Relaxed structures from a DFT study of interstitial Si in ZrO2 (P42/nmc)

They can include metastable forms and reference structures, such as a clean host or a free molecule. Learned potentials proposed many of the starting structures, and made any amorphous part.

A periodic cell (O40SiZr20, charge +1, net moment 1 μB), relaxed in DD-RSH-CAM:
61
Lattice="3.6008 7.2017 -5.2272 3.6008 7.2017 5.2272 7.2017 -3.6008 -5.2272" pbc="T T T"
O 9.911 3.139 -8.418
O 7.963 4.586 -7.665
Zr 9.828 4.485 -6.778
Zr 6.266 4.522 -6.51
O 10.297 2.734 -5.852
O 13.486 9.959 -5.658
O 6.079 6.311 -5.589
O 10.028 6.257 -5.45
O 6.134 2.653 -5.412
O 8.135 4.19 -5.163
O 8.166 0.934 -5.086
O 4.439 4.535 -5.041
O 11.654 8.257 -5.049
O 8.073 8.08 -4.702
Zr 4.415 2.803 -3.967
Zr 4.522 6.319 -4.03
Zr 11.866 6.569 -4
Zr 11.644 10.018 -3.968
Zr 7.803 2.563 -3.896
Zr 8.087 9.984 -3.908
Zr 8.118 -0.858 -3.816
Zr 9.569 4.903 -3.824
Si 7.862 6.928 -3.519
O 9.783 2.646 -3.316
O 6.3 6.646 -3.004
O 6.338 9.994 -2.855
O 6.254 -0.856 -2.813
O 2.696 2.716 -2.798
O 6.108 2.686 -2.797
O 9.877 9.871 -2.832
O 10.302 6.48 -2.585
O 4.518 4.668 -2.471
O 8.01 0.919 -2.401
O 11.93 8.405 -2.448
O 8.104 11.767 -2.429
O 8.123 4.313 -2.293
O 4.519 8.355 -2.302
O 8.138 8.001 -2.188
O 4.426 0.773 -2.128
Zr 2.498 0.864 -1.376
Zr 10.142 8.166 -1.392
Zr 6.288 11.81 -1.431
Zr 2.81 4.446 -1.254
Zr 6.297 4.451 -1.313
Zr 6.224 0.823 -1.205
Zr 6.222 8.165 -1.186
Zr 9.861 4.714 -0.985
O 6.141 6.288 -0.385
O 6.238 10.078 -0.282
O 2.716 2.664 -0.228
O 6.256 2.719 -0.235
O 9.775 6.546 -0.069
O 4.508 4.434 0.186
O 8.027 4.628 0.245
O 0.815 1.026 0.274
O 4.563 8.211 0.428
O 7.71 8.187 0.462
Zr 4.533 6.274 1.183
Zr 8.064 6.428 1.401
O 6.233 6.392 2.298
O 4.263 7.919 2.918

A periodic cell (O40SiZr20, charge +1, atomic moments summing to 0.8 μB), relaxed in r2SCAN:
61
Lattice="3.6008 7.2017 -5.2272 3.6008 7.2017 5.2272 7.2017 -3.6008 -5.2272" pbc="T T T"
O 9.911 3.138 -8.411
O 7.966 4.59 -7.682
Zr 9.824 4.494 -6.775
Zr 6.268 4.527 -6.509
O 10.296 2.744 -5.83
O 6.111 6.311 -5.56
O 13.493 9.979 -5.647
O 6.128 2.655 -5.388
O 10.022 6.258 -5.432
O 8.124 4.209 -5.175
O 8.181 0.952 -5.106
O 4.428 4.538 -5.061
O 11.661 8.263 -5.075
O 8.069 8.045 -4.739
Zr 4.401 2.805 -3.961
Zr 4.52 6.32 -4.025
Zr 11.86 6.577 -4.001
Zr 11.649 10.024 -3.977
Zr 7.79 2.569 -3.877
Zr 8.094 9.969 -3.908
Zr 8.123 -0.857 -3.818
Zr 9.59 4.861 -3.827
Si 7.886 6.893 -3.53
O 9.782 2.607 -3.293
O 6.319 6.614 -2.99
O 6.25 -0.846 -2.803
O 2.682 2.708 -2.767
O 6.093 2.677 -2.758
O 9.883 9.879 -2.81
O 6.345 9.976 -2.83
O 10.271 6.465 -2.576
O 4.503 4.68 -2.49
O 11.929 8.403 -2.47
O 8.004 0.914 -2.411
O 8.106 11.769 -2.445
O 8.11 4.305 -2.313
O 4.518 8.344 -2.323
O 4.414 0.803 -2.158
O 8.154 7.994 -2.209
Zr 2.497 0.866 -1.371
Zr 10.144 8.18 -1.393
Zr 6.287 11.819 -1.432
Zr 6.296 4.46 -1.314
Zr 6.214 0.824 -1.204
Zr 2.803 4.448 -1.247
Zr 6.223 8.17 -1.197
Zr 9.853 4.737 -0.99
O 6.155 6.292 -0.369
O 6.239 10.086 -0.271
O 2.717 2.667 -0.196
O 6.254 2.717 -0.21
O 9.787 6.567 -0.047
O 4.515 4.427 0.171
O 8.02 4.637 0.224
O 0.825 1.031 0.255
O 4.573 8.215 0.406
O 7.714 8.192 0.441
Zr 4.54 6.263 1.191
Zr 8.056 6.435 1.396
O 6.232 6.385 2.323
O 4.255 7.914 2.889

A periodic cell (O40SiZr20, charge +4), relaxed in HSE06:
61
Lattice="3.6008 7.2017 -5.2272 3.6008 7.2017 5.2272 7.2017 -3.6008 -5.2272" pbc="T T T"
O 9.849 2.671 -8.028
O 8.112 4.534 -7.652
Zr 6.311 4.505 -6.545
Zr 9.911 4.491 -6.536
O 6.337 6.26 -5.612
O 6.268 2.707 -5.43
O 9.94 2.691 -5.429
O 9.828 6.379 -5.448
O 13.666 10.029 -5.4
O 8.074 0.953 -5.054
O 8.134 4.445 -5.053
O 11.757 8.195 -5.063
O 4.457 4.46 -4.994
O 4.901 8.091 -4.76
O 7.709 8.111 -4.758
Zr 7.938 -0.742 -3.97
Zr 8.104 2.699 -3.992
Zr 8.272 6.141 -3.971
Zr 4.594 2.642 -3.902
Zr 4.344 6.133 -3.883
Zr 11.765 6.393 -3.946
Si 6.305 8.099 -3.917
Zr 11.703 9.903 -3.86
Zr 8.258 10.073 -3.888
O 6.313 6.687 -3.09
O 6.293 9.51 -3.087
O 6.264 -0.857 -2.859
O 2.741 2.685 -2.95
O 9.945 6.256 -2.859
O 6.397 2.647 -2.79
O 9.812 2.754 -2.789
O 9.954 9.928 -2.802
O 8.232 0.741 -2.454
O 7.979 4.657 -2.454
O 4.581 4.576 -2.407
O 11.697 8.067 -2.424
O 8.024 11.626 -2.406
O 4.559 0.942 -2.296
O 4.467 8.067 -2.24
O 8.139 8.127 -2.237
Zr 2.704 0.899 -1.497
Zr 6.433 0.86 -1.43
Zr 9.776 4.539 -1.431
Zr 2.694 4.496 -1.317
Zr 9.897 8.109 -1.309
Zr 6.265 4.373 -1.197
Zr 6.343 11.831 -1.195
Zr 6.304 8.102 -1.118
O 2.679 2.742 -0.382
O 6.347 6.246 -0.324
O 6.261 9.958 -0.323
O 6.143 2.574 -0.175
O 9.982 6.221 -0.219
O 8.05 4.407 0.164
O 4.55 4.545 0.233
O 4.516 8.141 0.328
O 8.088 8.063 0.33
Zr 8.044 6.209 1.281
Zr 4.413 6.361 1.324
O 6.265 6.317 2.277
O 4.449 8.061 2.932

A periodic cell (O40SiZr20, charge +3, atomic moments summing to 0.7 μB), relaxed in HSE06:
61
Lattice="3.6008 7.2017 -5.2272 3.6008 7.2017 5.2272 7.2017 -3.6008 -5.2272" pbc="T T T"
O 9.844 2.627 -8.089
O 8.006 4.478 -7.67
Zr 6.301 4.501 -6.464
Zr 9.758 4.477 -6.451
Si 8.087 -0.938 -5.906
O 9.743 2.585 -5.476
O 6.389 2.657 -5.452
O 6.211 6.325 -5.454
O 10.006 6.298 -5.504
O 13.651 9.959 -5.473
O 8.083 4.503 -5.057
O 8.105 8.123 -5.075
O 4.525 4.466 -5.044
O 8.003 0.507 -4.715
O 11.77 8.142 -4.732
Zr 4.548 2.653 -3.955
Zr 8.052 6.309 -3.955
Zr 11.694 10.047 -4.027
Zr 8.1 2.595 -3.939
Zr 11.703 6.262 -3.893
Zr 4.498 6.373 -3.934
Zr 8.255 9.912 -3.861
Zr 8.114 -0.925 -3.22
O 9.785 6.166 -2.991
O 6.299 2.594 -2.852
O 2.829 2.707 -2.947
O 9.96 2.726 -2.872
O 6.299 6.349 -2.853
O 6.17 -1.015 -2.761
O 10.03 9.624 -2.816
O 6.447 9.932 -2.731
O 4.58 0.854 -2.458
O 7.985 4.374 -2.544
O 4.6 4.563 -2.539
O 8.053 8.061 -2.446
O 8.191 11.673 -2.428
O 8.149 0.923 -2.147
O 4.467 8.028 -2.142
O 11.686 7.529 -1.918
Zr 9.701 4.391 -1.487
Zr 2.892 4.549 -1.47
Zr 2.914 0.838 -1.365
Zr 6.296 4.47 -1.372
Zr 9.715 8.141 -1.337
Zr 6.274 0.923 -1.238
Zr 6.343 8.025 -1.235
Zr 6.443 11.671 -1.203
O 9.984 6.237 -0.488
O 2.584 2.707 -0.449
O 6.357 2.721 -0.23
O 6.265 6.218 -0.226
O 6.238 9.85 -0.246
O 4.395 4.384 0.041
O 8.2 4.557 0.044
O 8.111 8.032 0.163
O 0.934 1.243 0.521
O 4.469 7.992 0.492
Zr 4.519 6.091 1.206
Zr 7.977 6.241 1.352
O 6.202 6.497 2.412
O 4.517 8.595 3.319

A periodic cell (O40SiZr20, charge +2), relaxed in HSE06:
61
Lattice="3.6008 7.2017 -5.2272 3.6008 7.2017 5.2272 7.2017 -3.6008 -5.2272" pbc="T T T"
O 9.954 2.633 -8.03
Zr 11.639 6.415 -7.738
O 8.203 4.516 -7.606
Zr 6.446 4.405 -6.486
Zr 9.874 4.179 -6.413
O 10.203 6.185 -5.92
O 9.847 2.482 -5.376
O 6.333 2.667 -5.378
O 6.35 6.17 -5.394
O 13.485 9.774 -5.392
O 4.48 4.402 -5.053
Si 8.028 -1.051 -4.954
O 8.229 4.423 -4.975
O 7.96 0.76 -4.871
O 8.127 8.057 -4.934
O 11.375 8.092 -4.794
Zr 11.666 6.195 -4.091
Zr 8.133 2.501 -3.865
Zr 4.504 6.23 -3.92
Zr 8.053 6.218 -3.879
Zr 11.733 9.805 -3.902
Zr 4.585 2.645 -3.85
Zr 8.193 9.876 -3.841
O 9.873 6.384 -3.107
O 6.388 10.303 -3.088
O 6.096 -0.299 -2.999
O 9.999 2.622 -2.816
O 6.333 2.677 -2.772
O 6.329 6.297 -2.782
O 9.936 9.908 -2.756
O 4.602 4.499 -2.445
O 8.132 4.462 -2.4
O 8.321 11.768 -2.406
O 4.499 7.945 -2.339
O 8.054 8.184 -2.318
O 4.301 1.371 -2.169
O 11.703 8.263 -2.232
O 8.142 1.207 -2.042
Zr 2.783 4.419 -1.466
Zr 9.911 4.271 -1.375
Zr 9.93 8.164 -1.354
Zr 2.604 0.667 -1.349
Zr 6.354 4.411 -1.346
Zr 6.576 11.723 -1.342
Zr 6.128 1.045 -1.191
Zr 6.353 7.85 -1.208
O 5.888 9.842 -0.702
O 2.248 2.609 -0.638
O 10.134 6.206 -0.559
O 6.326 6.105 -0.157
O 6.302 2.801 -0.114
O 0.872 0.711 0.053
O 4.389 4.363 0.158
O 8.289 4.461 0.213
O 4.501 7.885 0.214
O 7.968 8.061 0.273
Zr 4.548 6.14 1.273
Zr 8.116 6.177 1.282
O 6.262 10.256 1.949
O 6.411 6.35 2.396
O 4.508 8.113 2.74

A periodic cell (O40SiZr20, charge +1, atomic moments summing to 0.8 μB), relaxed in HSE06:
61
Lattice="3.6008 7.2017 -5.2272 3.6008 7.2017 5.2272 7.2017 -3.6008 -5.2272" pbc="T T T"
O 9.908 3.138 -8.414
O 7.964 4.587 -7.678
Zr 9.825 4.492 -6.781
Zr 6.269 4.529 -6.505
O 10.297 2.742 -5.841
O 13.48 9.973 -5.653
O 6.1 6.318 -5.567
O 6.132 2.651 -5.401
O 10.033 6.254 -5.438
O 8.133 4.191 -5.176
O 8.176 0.943 -5.103
O 4.435 4.546 -5.051
O 11.658 8.264 -5.065
O 8.094 8.066 -4.721
Zr 4.412 2.807 -3.963
Zr 4.523 6.325 -4.02
Zr 11.857 6.579 -3.998
Zr 11.643 10.026 -3.972
Zr 7.792 2.566 -3.887
Zr 8.089 9.977 -3.907
Zr 8.121 -0.853 -3.82
Zr 9.588 4.876 -3.829
Si 7.879 6.893 -3.537
O 9.782 2.613 -3.305
O 6.316 6.602 -2.983
O 6.254 -0.855 -2.8
O 2.687 2.712 -2.781
O 6.101 2.691 -2.777
O 9.877 9.873 -2.818
O 6.339 9.982 -2.835
O 10.285 6.463 -2.571
O 4.501 4.673 -2.481
O 11.924 8.395 -2.466
O 8.007 0.916 -2.414
O 8.105 11.77 -2.44
O 8.129 4.304 -2.311
O 4.524 8.337 -2.325
O 8.141 8.001 -2.204
O 4.419 0.791 -2.146
Zr 2.49 0.867 -1.381
Zr 10.136 8.172 -1.396
Zr 6.284 11.823 -1.433
Zr 6.295 4.464 -1.322
Zr 6.218 0.829 -1.205
Zr 2.798 4.446 -1.244
Zr 6.224 8.175 -1.187
Zr 9.855 4.733 -0.986
O 6.145 6.292 -0.367
O 6.238 10.085 -0.263
O 2.717 2.658 -0.206
O 6.26 2.723 -0.22
O 9.787 6.56 -0.05
O 4.509 4.433 0.171
O 8.029 4.64 0.228
O 0.817 1.029 0.256
O 4.568 8.217 0.422
O 7.71 8.19 0.45
Zr 4.538 6.264 1.185
Zr 8.062 6.433 1.402
O 6.232 6.389 2.318
O 4.247 7.907 2.902

A periodic cell (O40SiZr20), relaxed in HSE06:
61
Lattice="3.6008 7.2017 -5.2272 3.6008 7.2017 5.2272 7.2017 -3.6008 -5.2272" pbc="T T T"
O 9.91 3.141 -8.403
O 7.973 4.604 -7.685
Zr 9.818 4.509 -6.724
Zr 6.287 4.531 -6.502
O 10.292 2.721 -5.83
O 6.091 6.326 -5.582
O 6.106 2.656 -5.401
O 10.047 6.26 -5.44
O 8.104 4.182 -5.21
O 8.181 0.954 -5.086
O 4.42 4.568 -5.045
O 11.669 8.259 -5.049
O 8.117 8.061 -4.701
Zr 4.395 2.819 -3.978
Zr 4.514 6.358 -4.024
Zr 11.814 6.529 -3.983
Zr 11.665 10.023 -3.975
Zr 7.801 2.614 -3.87
Zr 8.093 9.972 -3.892
Zr 8.105 -0.849 -3.824
Zr 9.62 4.835 -3.82
Si 7.898 6.887 -3.522
O 9.81 2.581 -3.272
O 6.32 6.615 -3
O 6.262 -0.854 -2.796
O 2.692 2.71 -2.777
O 6.077 2.674 -2.78
O 9.893 9.874 -2.82
O 6.331 9.98 -2.843
O 10.272 6.491 -2.55
O 4.501 4.679 -2.481
O 8.007 0.921 -2.402
O 11.933 8.407 -2.445
O 8.115 11.744 -2.431
O 8.094 4.268 -2.311
O 4.517 8.327 -2.339
O 8.142 8.01 -2.192
O 4.418 0.76 -2.121
Zr 2.486 0.878 -1.394
Zr 10.147 8.182 -1.383
Zr 6.286 11.83 -1.426
Zr 6.284 4.447 -1.322
Zr 6.231 0.829 -1.2
Zr 2.794 4.44 -1.246
Zr 6.211 8.177 -1.191
Zr 9.823 4.76 -1.047
O 9.882 2.793 -0.44
O 6.147 6.282 -0.389
O 6.243 10.081 -0.27
O 2.733 2.653 -0.206
O 6.258 2.713 -0.218
O 9.774 6.574 -0.04
O 0.816 1.047 0.23
O 4.518 4.421 0.175
O 8.016 4.638 0.228
O 4.586 8.19 0.367
O 7.69 8.186 0.47
Zr 4.546 6.25 1.169
Zr 8.072 6.424 1.406
O 6.227 6.379 2.305
O 4.277 7.964 2.846

A periodic cell (O40SiZr20, charge +4), relaxed in DD-RSH-CAM:
61
Lattice="3.6008 7.2017 -5.2272 3.6008 7.2017 5.2272 7.2017 -3.6008 -5.2272" pbc="T T T"
O 9.848 2.671 -8.04
O 8.111 4.536 -7.644
Zr 6.314 4.506 -6.548
Zr 9.911 4.489 -6.534
O 6.337 6.26 -5.628
O 9.818 6.378 -5.454
O 6.267 2.708 -5.438
O 9.942 2.692 -5.438
O 13.668 10.028 -5.41
O 11.764 8.192 -5.05
O 8.074 0.953 -5.041
O 8.135 4.444 -5.041
O 4.458 4.465 -4.983
O 4.913 8.09 -4.75
O 7.7 8.113 -4.748
Zr 7.938 -0.743 -3.966
Zr 8.103 2.699 -3.992
Zr 8.271 6.142 -3.968
Zr 4.593 2.64 -3.906
Zr 4.344 6.135 -3.885
Zr 11.767 6.391 -3.944
Si 6.305 8.1 -3.918
Zr 11.703 9.903 -3.86
Zr 8.261 10.072 -3.889
O 6.315 6.699 -3.1
O 6.293 9.499 -3.098
O 2.743 2.681 -2.958
O 6.268 -0.858 -2.868
O 9.941 6.256 -2.869
O 6.393 2.64 -2.803
O 9.813 2.761 -2.802
O 9.957 9.927 -2.814
O 8.231 0.737 -2.444
O 4.58 4.586 -2.4
O 7.978 4.662 -2.444
O 11.697 8.064 -2.417
O 8.026 11.617 -2.4
O 4.559 0.937 -2.29
O 4.467 8.068 -2.224
O 8.14 8.127 -2.222
Zr 2.703 0.9 -1.497
Zr 6.428 0.859 -1.432
Zr 9.78 4.54 -1.432
Zr 2.691 4.496 -1.32
Zr 9.897 8.111 -1.307
Zr 6.264 4.379 -1.194
Zr 6.344 11.825 -1.192
Zr 6.305 8.102 -1.12
O 2.679 2.742 -0.397
O 6.34 6.247 -0.33
O 6.267 9.957 -0.328
O 6.14 2.575 -0.185
O 9.993 6.222 -0.227
O 8.043 4.41 0.176
O 4.548 4.541 0.243
O 4.518 8.142 0.337
O 8.087 8.061 0.339
Zr 8.043 6.209 1.283
Zr 4.415 6.363 1.322
O 6.264 6.32 2.268
O 4.448 8.066 2.937

A periodic cell (O40SiZr20, charge +3, atomic moments summing to 0.7 μB), relaxed in DD-RSH-CAM:
61
Lattice="3.6008 7.2017 -5.2272 3.6008 7.2017 5.2272 7.2017 -3.6008 -5.2272" pbc="T T T"
O 9.85 2.622 -8.105
O 7.999 4.478 -7.664
Zr 6.3 4.499 -6.454
Zr 9.754 4.488 -6.455
Si 8.088 -0.94 -5.913
O 9.727 2.596 -5.494
O 6.383 2.659 -5.456
O 6.203 6.321 -5.459
O 10.003 6.298 -5.509
O 13.659 9.958 -5.49
O 8.103 8.122 -5.072
O 4.52 4.464 -5.03
O 8.077 4.513 -5.048
O 8.001 0.502 -4.718
O 11.783 8.143 -4.727
Zr 4.547 2.647 -3.952
Zr 11.695 10.04 -4.026
Zr 8.096 2.608 -3.941
Zr 8.052 6.318 -3.948
Zr 11.704 6.263 -3.892
Zr 4.497 6.362 -3.935
Zr 8.261 9.915 -3.857
Zr 8.118 -0.924 -3.224
O 2.829 2.715 -2.961
O 9.785 6.161 -3
O 6.3 2.591 -2.86
O 9.955 2.729 -2.887
O 6.298 6.357 -2.861
O 6.168 -1.011 -2.771
O 10.038 9.611 -2.826
O 6.445 9.934 -2.739
O 7.981 4.375 -2.531
O 4.605 4.567 -2.524
O 4.576 0.862 -2.448
O 8.053 8.058 -2.431
O 8.194 11.674 -2.416
O 8.147 0.912 -2.138
O 4.466 8.044 -2.129
O 11.684 7.522 -1.912
Zr 9.697 4.39 -1.485
Zr 2.892 4.554 -1.47
Zr 2.909 0.834 -1.359
Zr 6.295 4.472 -1.366
Zr 9.718 8.14 -1.336
Zr 6.27 0.919 -1.242
Zr 6.344 8.026 -1.237
Zr 6.44 11.661 -1.201
O 2.574 2.708 -0.474
O 9.998 6.233 -0.504
O 6.243 9.842 -0.252
O 6.363 2.719 -0.236
O 6.268 6.214 -0.225
O 4.387 4.389 0.054
O 8.204 4.559 0.063
O 8.119 8.023 0.172
O 0.947 1.247 0.519
O 4.464 7.988 0.507
Zr 4.519 6.095 1.21
Zr 7.982 6.245 1.356
O 6.21 6.492 2.402
O 4.517 8.599 3.324

A periodic cell (O40SiZr20, charge +2), relaxed in DD-RSH-CAM:
61
Lattice="3.6008 7.2017 -5.2272 3.6008 7.2017 5.2272 7.2017 -3.6008 -5.2272" pbc="T T T"
O 9.958 2.633 -8.038
Zr 11.64 6.402 -7.748
O 8.197 4.512 -7.594
Zr 6.449 4.407 -6.477
Zr 9.871 4.181 -6.408
O 10.225 6.179 -5.922
O 9.844 2.481 -5.385
O 6.325 2.671 -5.384
O 6.362 6.178 -5.402
O 13.486 9.774 -5.403
Si 8.024 -1.045 -4.963
O 4.473 4.407 -5.044
O 8.228 4.426 -4.967
O 7.944 0.769 -4.882
O 8.16 8.062 -4.918
O 11.379 8.094 -4.796
Zr 11.66 6.193 -4.108
Zr 8.131 2.495 -3.867
Zr 4.503 6.23 -3.922
Zr 8.053 6.223 -3.878
Zr 11.734 9.805 -3.905
Zr 4.578 2.646 -3.837
Zr 8.202 9.88 -3.842
O 9.877 6.371 -3.126
O 6.404 10.294 -3.076
O 6.085 -0.312 -2.988
O 9.99 2.619 -2.82
O 6.337 2.675 -2.778
O 6.328 6.301 -2.788
O 9.936 9.91 -2.761
O 4.597 4.492 -2.441
O 8.127 4.476 -2.385
O 8.326 11.778 -2.394
O 4.499 7.941 -2.324
O 8.064 8.179 -2.303
O 4.3 1.383 -2.153
O 11.705 8.279 -2.237
O 8.142 1.188 -2.053
Zr 2.778 4.422 -1.469
Zr 2.591 0.673 -1.359
Zr 9.91 4.27 -1.376
Zr 9.941 8.172 -1.351
Zr 6.348 4.411 -1.349
Zr 6.577 11.718 -1.347
Zr 6.134 1.044 -1.19
Zr 6.359 7.85 -1.204
O 5.875 9.838 -0.705
O 2.231 2.615 -0.645
O 10.154 6.206 -0.582
O 6.323 6.102 -0.163
O 6.311 2.807 -0.124
O 0.879 0.708 0.046
O 4.393 4.361 0.169
O 8.297 4.469 0.23
O 4.5 7.877 0.217
O 7.953 8.059 0.295
Zr 4.545 6.139 1.276
Zr 8.11 6.18 1.291
O 6.254 10.244 1.951
O 6.407 6.364 2.388
O 4.5 8.096 2.737

A periodic cell (O40SiZr20, charge +1, atomic moments summing to 0.8 μB), relaxed in DD-RSH-CAM:
61
Lattice="3.6008 7.2017 -5.2272 3.6008 7.2017 5.2272 7.2017 -3.6008 -5.2272" pbc="T T T"
O 9.908 3.141 -8.419
O 7.96 4.594 -7.669
Zr 9.828 4.484 -6.78
Zr 6.266 4.522 -6.508
O 10.303 2.733 -5.854
O 13.479 9.961 -5.657
O 6.085 6.311 -5.585
O 6.134 2.65 -5.405
O 10.031 6.256 -5.446
O 8.135 4.19 -5.169
O 8.172 0.936 -5.091
O 11.649 8.259 -5.055
O 4.439 4.536 -5.045
O 8.088 8.079 -4.702
Zr 4.415 2.805 -3.963
Zr 4.524 6.322 -4.027
Zr 11.864 6.571 -4
Zr 11.641 10.021 -3.969
Zr 7.801 2.561 -3.894
Zr 8.086 9.986 -3.908
Zr 8.117 -0.859 -3.817
Zr 9.574 4.897 -3.825
Si 7.867 6.921 -3.522
O 9.781 2.637 -3.32
O 6.305 6.635 -3.005
O 6.256 -0.859 -2.807
O 2.694 2.719 -2.789
O 6.106 2.694 -2.79
O 9.875 9.874 -2.825
O 6.337 9.993 -2.848
O 10.304 6.473 -2.576
O 4.517 4.671 -2.477
O 11.925 8.407 -2.453
O 8.006 0.918 -2.405
O 8.105 11.765 -2.432
O 8.13 4.314 -2.298
O 4.521 8.35 -2.308
O 8.141 7.993 -2.186
O 4.428 0.776 -2.131
Zr 2.495 0.862 -1.381
Zr 10.141 8.168 -1.391
Zr 6.287 11.811 -1.432
Zr 2.807 4.445 -1.253
Zr 6.3 4.453 -1.316
Zr 6.225 0.826 -1.201
Zr 6.224 8.166 -1.187
Zr 9.86 4.716 -0.985
O 6.139 6.288 -0.386
O 6.234 10.081 -0.277
O 2.714 2.66 -0.221
O 6.252 2.722 -0.227
O 9.783 6.548 -0.059
O 4.506 4.436 0.181
O 8.023 4.632 0.24
O 0.817 1.024 0.267
O 4.559 8.213 0.422
O 7.704 8.188 0.462
Zr 4.534 6.274 1.18
Zr 8.065 6.429 1.404
O 6.232 6.399 2.299
O 4.256 7.91 2.913

A periodic cell (O40SiZr20), relaxed in DD-RSH-CAM:
61
Lattice="3.6008 7.2017 -5.2272 3.6008 7.2017 5.2272 7.2017 -3.6008 -5.2272" pbc="T T T"
O 9.909 3.142 -8.409
O 7.968 4.616 -7.673
Zr 9.821 4.503 -6.727
Zr 6.284 4.525 -6.505
O 10.304 2.717 -5.844
O 6.075 6.32 -5.601
O 6.103 2.66 -5.405
O 10.053 6.257 -5.448
O 8.113 4.174 -5.204
O 8.174 0.949 -5.071
O 4.416 4.563 -5.039
O 11.659 8.254 -5.034
O 8.117 8.068 -4.683
Zr 4.397 2.82 -3.981
Zr 4.514 6.359 -4.032
Zr 11.822 6.517 -3.986
Zr 11.664 10.019 -3.972
Zr 7.804 2.608 -3.868
Zr 8.091 9.976 -3.893
Zr 8.1 -0.853 -3.821
Zr 9.614 4.852 -3.813
Si 7.889 6.908 -3.508
O 9.812 2.604 -3.288
O 6.312 6.645 -3.024
O 6.328 9.989 -2.858
O 6.264 -0.856 -2.801
O 2.697 2.719 -2.785
O 6.077 2.674 -2.79
O 9.893 9.875 -2.826
O 10.293 6.5 -2.553
O 4.514 4.675 -2.475
O 8.006 0.923 -2.387
O 11.934 8.426 -2.427
O 8.115 11.735 -2.425
O 8.095 4.258 -2.299
O 4.515 8.335 -2.328
O 8.142 7.998 -2.176
O 4.424 0.746 -2.106
Zr 2.487 0.876 -1.396
Zr 10.15 8.179 -1.377
Zr 6.291 11.824 -1.426
Zr 2.802 4.442 -1.254
Zr 6.286 4.433 -1.315
Zr 6.236 0.825 -1.194
Zr 6.21 8.168 -1.192
Zr 9.826 4.747 -1.041
O 9.878 2.784 -0.443
O 6.141 6.276 -0.41
O 6.241 10.079 -0.286
O 2.737 2.657 -0.224
O 6.249 2.711 -0.225
O 9.766 6.564 -0.047
O 0.821 1.045 0.238
O 4.518 4.423 0.186
O 8.004 4.633 0.24
O 4.588 8.186 0.364
O 7.683 8.185 0.482
Zr 4.545 6.26 1.16
Zr 8.076 6.423 1.409
O 6.226 6.389 2.285
O 4.282 7.974 2.851
